Crystal record: Hf2ZrTaSi8 (C222)

This crystal was built from HfTiSi4 (F222; itself made from TiSi2 by substitution) by replacing Ti by Zr, then replacing 50% of the Zr by Ta in an ordered pattern.

PBE: plane-wave DFT (VASP), gave the structure
SevenNet-l3i5: machine-learned potential, relaxed for itself

Computing times, on virtual CPUs of a shared server
Method | k-points | One run
PBE (VASP) | 6×5×5 | not given
r2SCAN (GPAW) | 6×5×5 | 12 min on 8 CPUs
SevenNet-l3i5 | n/a | 1.3 s on 1 CPU
One run is the wall time to compute the 12-atom cell from scratch, at fixed geometry with those k-points, plus any analysis of its bands, orbitals and charges, which differs between methods.

The density of states is a broadened average over interpolated bands, and can be 20% or more from the value at the Fermi level itself.

The crystal is orthorhombic (C222). Its primitive cell in fractional coordinates:
a, b, c = 5.02, 6.159, 6.159 Å; α, β, γ = 91.98°, 90°, 90°
Si 0.5 0.6604 0.6604
Si 0 0.154 0.154
Si 0.5 0.3396 0.3396
Si 0 0.846 0.846
Si 0.7485 0.6596 0.1508
Si 0.2515 0.1508 0.6596
Si 0.7485 0.3404 0.8492
Si 0.2515 0.8492 0.3404
Ta 0.5 0 0
Zr 0 0.5 0.5
Hf 0.2506 0.5 0
Hf 0.7494 0 0.5

Method | Formation energy (eV/atom) | Volume per atom (Å³) | Bulk modulus (GPa) | Density of states within 0.4 eV of E_F (states/eV per atom)
PBE | −0.513 | 15.86 | n/a | 0.25
SevenNet-l3i5 | −0.537 | 15.79 | 141 | n/a

It has no band gap in PBE.

At 0 K, SevenNet-l3i5 finds no imaginary vibration in a supercell of 24 atoms.